Relaxed structures: ZrNi5

One point defect at a time was put into ZrNi5: Zr-on-Ni antisite (16-fold site); Ni vacancy (6-fold site); Zr vacancy. The perfect cell has 24 atoms. Its lattice was held, and the atoms relaxed.

ZrNi5 (F-43m), relaxed in PBE (our DFT code):
{"group": "F-43m", "cell": {"a": 6.705}, "sites": [["Ni", "4d", 0.25, 0.25, 0.75], ["Ni", "16e", 0.124, 0.124, 0.376], ["Zr", "4a", 0, 0, 0]]}

A neutral Zr-on-Ni antisite (16-fold site) in ZrNi5 (F-43m), 24-atom cell, relaxed in LDA (Quantum ESPRESSO):
{"group": "P-43m", "cell": {"a": 6.539}, "sites": [["Ni", "3d", 0, 0, 0.5], ["Ni", "4e", 0.1271, 0.1271, 0.1271], ["Ni", "12i", 0.1258, 0.3748, 0.3748], ["Zr", "1b", 0.5, 0.5, 0.5], ["Zr", "4e", 0.2367, 0.2367, 0.7633]]}

A neutral Zr-on-Ni antisite (16-fold site) in ZrNi5 (F-43m), 24-atom cell, relaxed in PBE (our DFT code):
{"group": "P-43m", "cell": {"a": 6.705}, "sites": [["Ni", "3d", 0, 0, 0.5], ["Ni", "4e", 0.1272, 0.1272, 0.1272], ["Ni", "12i", 0.1263, 0.3752, 0.3752], ["Zr", "1b", 0.5, 0.5, 0.5], ["Zr", "4e", 0.2365, 0.2365, 0.7635]]}

A neutral Ni vacancy (6-fold site) in ZrNi5 (F-43m), 24-atom cell, spin-polarized, relaxed in LDA (Quantum ESPRESSO):
{"group": "R3m", "cell": {"a": 9.248, "c": 11.326}, "sites": [["Ni", "3a", 0, 0, 0.2483], ["Ni", "9b", 0.0834, 0.1668, 0.7873], ["Ni", "9b", 0.1632, 0.0816, 0.4648], ["Ni", "9b", 0.1677, 0.3354, 0.9573], ["Ni", "9b", 0.1684, 0.3367, 0.5835], ["Ni", "18c", 0.0835, 0.4155, 0.7916], ["Zr", "3a", 0, 0, 0.9988], ["Zr", "9b", 0.1676, 0.3352, 0.3336]]}

A neutral Ni vacancy (6-fold site) in ZrNi5 (F-43m), 24-atom cell, spin-polarized, relaxed in PBE (our DFT code) (doubtful):
{"group": "R3m", "cell": {"a": 9.482, "c": 11.613}, "sites": [["Ni", "3a", 0, 0, 0.2476], ["Ni", "9b", 0.0833, 0.1667, 0.7871], ["Ni", "9b", 0.1633, 0.0816, 0.4647], ["Ni", "9b", 0.1674, 0.3349, 0.9573], ["Ni", "9b", 0.1686, 0.3372, 0.5838], ["Ni", "18c", 0.0833, 0.4153, 0.7916], ["Zr", "3a", 0, 0, 0.999], ["Zr", "9b", 0.1668, 0.3337, 0.3337]]}

A neutral Zr vacancy in ZrNi5 (F-43m), 24-atom cell, relaxed in LDA (Quantum ESPRESSO):
{"group": "P-43m", "cell": {"a": 6.539}, "sites": [["Ni", "4e", 0.2521, 0.2521, 0.7479], ["Ni", "4e", 0.3751, 0.3751, 0.3751], ["Ni", "12i", 0.1224, 0.1224, 0.3729], ["Zr", "3c", 0, 0.5, 0.5]]}

A neutral Zr vacancy in ZrNi5 (F-43m), 24-atom cell, relaxed in PBE (our DFT code):
{"group": "P-43m", "cell": {"a": 6.705}, "sites": [["Ni", "4e", 0.2531, 0.2531, 0.7469], ["Ni", "4e", 0.3751, 0.3751, 0.3751], ["Ni", "12i", 0.123, 0.123, 0.3736], ["Zr", "3c", 0, 0.5, 0.5]]}
